Relaxed structures: Rb2HOBr

In Rb2HOBr, a fraction x of the Br atoms was replaced by Cl. Every composition used one cell of 10 atoms with 2 of these sites, and the atoms and the lattice relaxed.

Rb2HOBr (P21/m), relaxed in LDA (VASP):
{"group": "P2_1/m", "cell": {"a": 6.676, "b": 4.287, "c": 8.696, "beta": 108.6}, "sites": [["Br", "2e", 0.3286, 0.25, 0.6996], ["H", "2e", 0.3506, 0.25, 0.2138], ["O", "2e", 0.1955, 0.25, 0.1721], ["Rb", "2e", 0.2044, 0.75, 0.3831], ["Rb", "2e", 0.2162, 0.75, 0.9638]]}

Rb2HOBr (P21/m), relaxed in optPBE-vdW (VASP):
{"group": "P2_1/m", "cell": {"a": 6.976, "b": 4.512, "c": 8.985, "beta": 108.27}, "sites": [["Br", "2e", 0.3211, 0.25, 0.6982], ["H", "2e", 0.3381, 0.25, 0.2106], ["O", "2e", 0.1906, 0.25, 0.1714], ["Rb", "2e", 0.2071, 0.75, 0.3849], ["Rb", "2e", 0.2167, 0.75, 0.9632]]}

Rb2HOBr (P21/m), relaxed in r2SCAN+D3(BJ)-ATM (our DFT code):
{"group": "P2_1/m", "cell": {"a": 6.893, "b": 4.446, "c": 8.875, "beta": 108.35}, "sites": [["Br", "2e", 0.3236, 0.25, 0.6984], ["H", "2e", 0.3379, 0.25, 0.2104], ["O", "2e", 0.1905, 0.25, 0.1709], ["Rb", "2e", 0.2067, 0.75, 0.383], ["Rb", "2e", 0.2168, 0.75, 0.9644]]}

Rb2HOBr (P21/m), relaxed in HSEsol (VASP):
{"group": "P2_1/m", "cell": {"a": 6.898, "b": 4.4, "c": 8.854, "beta": 108.32}, "sites": [["Br", "2e", 0.3251, 0.25, 0.6994], ["H", "2e", 0.3374, 0.25, 0.2102], ["O", "2e", 0.1897, 0.25, 0.1717], ["Rb", "2e", 0.2058, 0.75, 0.383], ["Rb", "2e", 0.214, 0.75, 0.9642]]}

Rb4H2O2BrCl (Pm), relaxed in LDA (VASP):
{"group": "Pm", "cell": {"a": 6.531, "b": 4.279, "c": 8.54, "beta": 108.43}, "sites": [["Br", "1a", 0.3262, 0, 0.6984], ["Cl", "1b", 0.6738, 0.5, 0.3002], ["H", "1a", 0.3601, 0, 0.2179], ["H", "1b", 0.6445, 0.5, 0.7847], ["O", "1a", 0.2019, 0, 0.1753], ["O", "1b", 0.8028, 0.5, 0.8275], ["Rb", "1a", 0.7798, 0, 0.0419], ["Rb", "1a", 0.7879, 0, 0.6058], ["Rb", "1b", 0.2015, 0.5, 0.3825], ["Rb", "1b", 0.2215, 0.5, 0.9658]]}

Rb4H2O2BrCl (Pm), relaxed in optPBE-vdW (VASP):
{"group": "Pm", "cell": {"a": 6.827, "b": 4.498, "c": 8.823, "beta": 108.05}, "sites": [["Br", "1a", 0.319, 0, 0.6967], ["Cl", "1b", 0.6828, 0.5, 0.302], ["H", "1a", 0.3477, 0, 0.2145], ["H", "1b", 0.6566, 0.5, 0.7883], ["O", "1a", 0.1972, 0, 0.1743], ["O", "1b", 0.807, 0.5, 0.8285], ["Rb", "1a", 0.7794, 0, 0.0427], ["Rb", "1a", 0.7851, 0, 0.6042], ["Rb", "1b", 0.2042, 0.5, 0.3842], ["Rb", "1b", 0.2211, 0.5, 0.9645]]}

Rb4H2O2BrCl (Pm), relaxed in r2SCAN+D3(BJ)-ATM (our DFT code):
{"group": "Pm", "cell": {"a": 6.743, "b": 4.435, "c": 8.72, "beta": 108.21}, "sites": [["Br", "1a", 0.3209, 0, 0.697], ["Cl", "1b", 0.6793, 0.5, 0.3014], ["H", "1a", 0.3478, 0, 0.2146], ["H", "1b", 0.6566, 0.5, 0.7882], ["O", "1a", 0.1973, 0, 0.1741], ["O", "1b", 0.8071, 0.5, 0.8288], ["Rb", "1a", 0.7794, 0, 0.0415], ["Rb", "1a", 0.7854, 0, 0.606], ["Rb", "1b", 0.2044, 0.5, 0.3824], ["Rb", "1b", 0.2218, 0.5, 0.9661]]}

Rb4H2O2BrCl (Pm), relaxed in HSEsol (VASP):
{"group": "Pm", "cell": {"a": 6.76, "b": 4.389, "c": 8.698, "beta": 108.15}, "sites": [["Br", "1a", 0.3239, 0, 0.6985], ["Cl", "1b", 0.6792, 0.5, 0.3007], ["H", "1a", 0.3458, 0, 0.2141], ["H", "1b", 0.6574, 0.5, 0.7881], ["O", "1a", 0.1954, 0, 0.1748], ["O", "1b", 0.8079, 0.5, 0.8276], ["Rb", "1a", 0.7819, 0, 0.0411], ["Rb", "1a", 0.7876, 0, 0.6067], ["Rb", "1b", 0.2031, 0.5, 0.383], ["Rb", "1b", 0.2177, 0.5, 0.9655]]}

Rb4H2O2BrCl (Pm), relaxed in HSE06 (VASP):
{"group": "Pm", "cell": {"a": 6.937, "b": 4.476, "c": 8.839, "beta": 107.92}, "sites": [["Br", "1a", 0.3214, 0, 0.6978], ["Cl", "1b", 0.6838, 0.5, 0.302], ["H", "1a", 0.3377, 0, 0.2114], ["H", "1b", 0.665, 0.5, 0.7906], ["O", "1a", 0.1916, 0, 0.174], ["O", "1b", 0.8111, 0.5, 0.8282], ["Rb", "1a", 0.7834, 0, 0.0423], ["Rb", "1a", 0.7872, 0, 0.6064], ["Rb", "1b", 0.204, 0.5, 0.3836], ["Rb", "1b", 0.2149, 0.5, 0.9638]]}

Rb2HOCl (P21/m), relaxed in LDA (VASP):
{"group": "P2_1/m", "cell": {"a": 6.362, "b": 4.273, "c": 8.379, "beta": 108.05}, "sites": [["Cl", "2e", 0.3235, 0.25, 0.6974], ["H", "2e", 0.3666, 0.25, 0.2188], ["O", "2e", 0.2047, 0.25, 0.1745], ["Rb", "2e", 0.2107, 0.75, 0.3925], ["Rb", "2e", 0.2261, 0.75, 0.959]]}

Rb2HOCl (P21/m), relaxed in optPBE-vdW (VASP):
{"group": "P2_1/m", "cell": {"a": 6.649, "b": 4.485, "c": 8.656, "beta": 107.56}, "sites": [["Cl", "2e", 0.3153, 0.25, 0.6952], ["H", "2e", 0.3544, 0.25, 0.2154], ["O", "2e", 0.2005, 0.25, 0.1734], ["Rb", "2e", 0.2131, 0.75, 0.3941], ["Rb", "2e", 0.2256, 0.75, 0.9575]]}

Rb2HOCl (P21/m), relaxed in HSEsol (VASP):
{"group": "P2_1/m", "cell": {"a": 6.591, "b": 4.375, "c": 8.535, "beta": 107.74}, "sites": [["Cl", "2e", 0.3194, 0.25, 0.6967], ["H", "2e", 0.3531, 0.25, 0.2148], ["O", "2e", 0.1993, 0.25, 0.1738], ["Rb", "2e", 0.2114, 0.75, 0.3919], ["Rb", "2e", 0.2224, 0.75, 0.9588]]}
